Relaxed structures: Cu4O3

In Cu4O3, one Cu atom in 16 (4-fold site) was replaced by Li, Ge or In. All runs used one cell of 28 atoms, in which the atoms and the lattice relaxed.

Li substituting for Cu (4-fold site) in Cu4O3 (I41/amd), 1 in 16, spin-polarized, relaxed in r2SCAN:
28
Lattice="-2.8925 2.8617 -4.8816 2.8908 -2.9285 -4.9224 -5.7808 -5.7879 -0.0428" pbc="T T T"
Cu -2.896 -1.536 -8.583
O -0.003 -0.069 -7.468
O -2.903 -0.073 -7.353
O -2.888 -2.92 -7.236
Cu -4.318 -5.847 -6.18
Cu -7.209 -2.971 -6.177
Cu -4.337 -2.935 -6.149
Cu -1.465 -2.9 -6.122
Cu -1.447 -0.041 -6.128
O -5.786 -2.951 -5.062
O -0.013 -5.785 -4.959
O 0.002 -2.921 -5.027
O -5.771 -5.798 -4.946
O -2.893 -5.814 -4.818
O -2.89 -0.013 -4.788
Cu -2.938 -7.26 -3.717
Cu -2.891 -4.366 -3.708
Cu -5.779 -4.335 -3.716
Li -5.782 -1.471 -3.688
Cu -2.844 -1.472 -3.699
Cu 0 -1.472 -3.687
Cu -2.892 1.423 -3.667
O -2.889 -2.919 -2.599
O -5.769 -2.947 -2.458
O -0.002 -0.024 -2.347
Cu -4.336 -2.902 -1.247
Cu -1.463 -2.885 -1.237
Cu -1.446 -0.008 -1.226

Li substituting for Cu (4-fold site) in Cu4O3 (I41/amd), 1 in 16, spin-polarized, relaxed in PBEsol (doubtful):
28
Lattice="-2.8983 2.7667 -4.7725 2.9049 -3.0131 -4.9238 -5.7949 -5.7717 -0.1436" pbc="T T T"
Cu -2.9 -1.711 -8.492
O 0.003 -0.224 -7.402
O -2.913 -0.256 -7.266
O -2.881 -3.101 -7.192
Cu -4.339 -5.915 -6.229
Cu -4.343 -3.039 -6.131
Cu -1.442 -3.006 -6.102
Cu -1.446 -0.153 -6.059
Cu -4.347 -0.163 -6.033
O -5.806 -2.976 -5.07
O -5.774 -5.822 -4.996
O -0.004 -5.789 -5.025
O 0.019 -2.993 -5.008
O -2.891 -5.83 -4.899
O -2.895 -0.082 -4.717
Cu -2.961 -7.293 -3.83
Cu -5.787 -4.366 -3.77
Cu -2.894 -4.422 -3.745
Cu -2.827 -1.551 -3.66
Li -5.796 -1.532 -3.669
Cu 0.003 -1.536 -3.673
Cu -2.898 1.354 -3.597
O -2.897 -3.014 -2.591
O -5.784 -3.055 -2.465
O -0.012 -0.079 -2.338
Cu -4.346 -5.839 -1.387
Cu -4.346 -2.916 -1.283
Cu -1.449 -0.03 -1.211

Ge substituting for Cu (4-fold site) in Cu4O3 (I41/amd), 1 in 16, spin-polarized, relaxed in r2SCAN:
28
Lattice="-2.936 2.9493 -4.9572 2.9412 -2.841 -4.8952 -5.874 -5.7879 0.068" pbc="T T T"
Cu 0.021 -1.315 -8.622
O -5.903 -5.651 -7.446
O -2.992 -5.588 -7.372
O -2.943 -2.878 -7.23
Cu -4.477 -2.868 -6.206
Cu -1.483 0.091 -6.157
Cu -1.5 -5.77 -6.06
Cu -4.457 -5.671 -6.092
Cu -1.51 -2.838 -6.058
Cu 1.427 -2.823 -6.105
Cu -4.397 0.066 -6.126
O -0.031 -2.869 -5.001
O -5.893 -2.776 -5.009
O -5.901 -0.065 -4.852
O -0.037 0.043 -4.915
O -2.99 -5.738 -4.759
O -2.902 0.034 -4.782
Ge -5.397 -1.416 -3.667
Cu -0.012 -1.393 -3.658
Cu -3.005 -7.165 -3.617
Cu -5.956 -4.286 -3.641
Cu -2.932 -4.328 -3.593
Cu -0.044 -4.309 -3.619
Cu -3.015 -1.412 -3.631
O -2.924 -2.868 -2.486
O -0.018 -2.837 -2.412
O -0.051 0.076 -2.302
Cu -4.464 -5.707 -1.13

Ge substituting for Cu (4-fold site) in Cu4O3 (I41/amd), 1 in 16, spin-polarized, relaxed in PBEsol (doubtful):
28
Lattice="-2.9593 2.9682 -4.9105 2.9572 -2.819 -4.8208 -5.8923 -5.7635 0.087" pbc="T T T"
Cu -2.996 -1.326 -8.464
O -5.942 -5.596 -7.332
O -3.007 -5.544 -7.237
O -2.948 -2.82 -7.106
Cu -4.501 -2.826 -6.13
Cu -4.425 0.087 -6.054
Cu -1.497 0.121 -6.089
Cu -1.505 -5.726 -5.96
Cu -4.476 -5.618 -5.992
Cu -1.507 -2.802 -5.959
Cu 1.438 -2.793 -6.014
O -5.934 -2.757 -4.966
O -0.019 -2.834 -4.925
O -0.054 0.056 -4.865
O -5.93 -0.029 -4.817
O -3.012 -5.707 -4.671
O -2.903 0.05 -4.742
Cu -2.933 1.541 -3.7
Cu -6.007 -4.238 -3.586
Ge -5.393 -1.39 -3.622
Cu -3.009 -1.391 -3.588
Cu -0.02 -1.37 -3.607
Cu -3.022 -7.126 -3.533
Cu -2.935 -4.297 -3.521
O -2.924 -2.833 -2.439
O -0.012 -2.808 -2.363
O -0.059 0.083 -2.275
Cu -4.481 -5.681 -1.111

In substituting for Cu (4-fold site) in Cu4O3 (I41/amd), 1 in 16, spin-polarized, relaxed in r2SCAN:
28
Lattice="-2.9255 3.0002 -4.9798 2.9147 -2.9614 -4.9495 -5.8156 -5.9369 0.0172" pbc="T T T"
Cu -5.791 -4.422 -8.646
O -5.793 -5.906 -7.58
O -2.892 -2.806 -7.264
Cu -7.306 -3.016 -6.248
Cu -4.371 -2.941 -6.199
Cu -1.464 0.027 -6.207
Cu -4.374 -6.004 -6.141
Cu -1.437 -2.866 -6.149
O -5.851 -3.076 -5.134
O 0.022 -2.921 -5.066
O 0.016 -5.8 -4.986
O -0.023 -0.029 -4.966
O -2.882 -5.952 -4.755
O -2.95 0.024 -4.818
Cu -2.952 -1.46 -3.752
Cu -5.833 -4.52 -3.715
Cu -2.909 -4.441 -3.709
Cu 0.016 -4.362 -3.703
In -5.829 -1.46 -3.724
Cu -0.001 -1.473 -3.718
Cu -2.921 1.508 -3.733
O -2.935 -2.93 -2.662
O 0.021 -2.916 -2.469
O -5.834 -3.083 -2.432
O -0.024 -0.024 -2.37
Cu -1.443 -2.879 -1.277
Cu -4.366 -2.96 -1.234
Cu -1.458 0.008 -1.243

In substituting for Cu (4-fold site) in Cu4O3 (I41/amd), 1 in 16, spin-polarized, relaxed in PBEsol (doubtful):
28
Lattice="-2.9315 2.9921 -4.9303 2.9065 -2.9538 -4.8922 -5.8391 -5.9465 0.0084" pbc="T T T"
Cu -5.813 -4.42 -8.566
O -5.835 -5.91 -7.521
O -2.897 -2.807 -7.163
Cu -4.42 -6.018 -6.09
Cu -4.395 -2.949 -6.139
Cu -1.437 -2.856 -6.074
Cu -1.475 0.024 -6.143
O -5.893 -3.092 -5.114
O 0.021 -2.908 -4.999
O -0.003 -5.778 -4.945
O -0.035 -0.036 -4.912
O -2.955 0.011 -4.756
O -2.906 -5.947 -4.718
Cu -5.873 -4.514 -3.698
Cu -2.929 -4.445 -3.673
In -5.848 -1.473 -3.692
Cu -2.977 -1.479 -3.711
Cu -0.01 -1.472 -3.678
Cu -2.928 1.501 -3.697
Cu 0.015 -4.377 -3.649
O -2.952 -2.944 -2.629
O -5.855 -3.113 -2.402
O 0.016 -2.909 -2.444
O -0.04 -0.037 -2.356
Cu -4.422 -6.035 -1.273
Cu -1.439 -2.873 -1.257
Cu -4.382 -2.969 -1.227
Cu -1.463 0.005 -1.232
